Relaxed structures: CuZnO2

Biaxial strain was applied to CuZnO2 in the (001) plane. Positive strain is tensile. The atoms and the rest of the lattice relaxed, so that the only stress is the imposed one.

CuZnO2 (P-4m2), relaxed in LDA (VASP):
{"group": "P-4m2", "cell": {"a": 3.172, "c": 8.782}, "sites": [["Cu", "2g", 0, 0.5, 0.1189], ["O", "1b", 0.5, 0.5, 0], ["O", "1c", 0.5, 0.5, 0.5], ["O", "2e", 0, 0, 0.2442], ["Zn", "2g", 0, 0.5, 0.6293]]}

CuZnO2 (P-4m2), +1% biaxial strain in the (001) plane, relaxed in LDA (VASP):
{"group": "P-4m2", "cell": {"a": 3.204, "c": 8.624}, "sites": [["Cu", "2g", 0, 0.5, 0.1184], ["O", "1b", 0.5, 0.5, 0], ["O", "1c", 0.5, 0.5, 0.5], ["O", "2e", 0, 0, 0.2435], ["Zn", "2g", 0, 0.5, 0.6296]]}

CuZnO2 (P-4m2), +2% biaxial strain in the (001) plane, relaxed in LDA (VASP):
{"group": "P-4m2", "cell": {"a": 3.236, "c": 8.465}, "sites": [["Cu", "2g", 0, 0.5, 0.118], ["O", "1b", 0.5, 0.5, 0], ["O", "1c", 0.5, 0.5, 0.5], ["O", "2e", 0, 0, 0.2429], ["Zn", "2g", 0, 0.5, 0.6299]]}

CuZnO2 (P-4m2), +3% biaxial strain in the (001) plane, relaxed in LDA (VASP):
{"group": "P-4m2", "cell": {"a": 3.267, "c": 8.304}, "sites": [["Cu", "2g", 0, 0.5, 0.1176], ["O", "1b", 0.5, 0.5, 0], ["O", "1c", 0.5, 0.5, 0.5], ["O", "2e", 0, 0, 0.2422], ["Zn", "2g", 0, 0.5, 0.6303]]}

CuZnO2 (P-4m2), +3% biaxial strain in the (001) plane, other dimensions held, relaxed in LDA (VASP):
{"group": "P-4m2", "cell": {"a": 3.267, "c": 8.782}, "sites": [["Cu", "2g", 0, 0.5, 0.1181], ["O", "1b", 0.5, 0.5, 0], ["O", "1c", 0.5, 0.5, 0.5], ["O", "2e", 0, 0, 0.2434], ["Zn", "2g", 0, 0.5, 0.6297]]}
